Computed properties of CuTl5Se8 (P-42m)

CuTl5Se8 was built from CuIn5Se8 (P-42m) by replacing In by Tl.

How was it computed?
We optimised the atoms and lattice with plane-wave PBEsol in Quantum ESPRESSO, keeping the symmetry. We then ran the hybrid PBE0 (VASP) on the result. For comparison we relaxed it with the machine-learned potential PET-MAD-S 1.6 and PBE (GPAW).

Computing times, on virtual CPUs of a shared server
Method | k-points | One run
PBEsol (Quantum ESPRESSO) | 5×5×2 | 3.5 min on 8 CPUs
PBE (GPAW) | 5×5×2 | not given
LAK (VASP) | 5×5×2 | not given
PBE0 (VASP) | 3×3×1 | not given
PET-MAD-S 1.6 | n/a | under 1 s on 1 CPU
One run is the wall time to compute the 14-atom cell from scratch, at fixed geometry with those k-points, plus any analysis of its bands, orbitals and charges, which differs between methods.

Spin-orbit coupling is left out of the properties listed below, though the crystal holds Tl.

Where are the atoms?
data_CuTl5Se8
_symmetry_space_group_name_H-M 'P-42m'
_symmetry_Int_Tables_number 111
_cell_length_a 5.863
_cell_length_b 5.863
_cell_length_c 11.519
_cell_angle_alpha 90
_cell_angle_beta 90
_cell_angle_gamma 90
loop_
_atom_site_label
_atom_site_fract_x
_atom_site_fract_y
_atom_site_fract_z
Cu1 0.5 0.5 0.5
Se1 0.2841 0.2841 0.1124
Se2 0.2416 0.2416 0.592
Tl1 0 0.5 0.2647
Tl2 0 0 0

Tl has 4 Se at 2.65 to 2.73 Å; Cu has 4 Se at 2.39 Å.

What does the calculation predict?
Property | Method and value
Band gap (eV) | PBEsol gives 0.00, PBE0 gives 0.83, PBE gives 0.00
Formation energy (eV/atom) | PBEsol gives −0.147, PET-MAD-S 1.6 gives −0.275
Volume per atom (Å³) | PBEsol gives 28.29, PET-MAD-S 1.6 gives 29.42, PBE gives 30.74
Bulk modulus (GPa) | PET-MAD-S 1.6 gives 29
Highest TO phonon at Γ (cm⁻¹) | PET-MAD-S 1.6 gives 196

It has no band gap in PBEsol.

What is known of its stability?
At 0 K, local-orbital LDA in the program CP2K finds no imaginary vibration at the zone centre.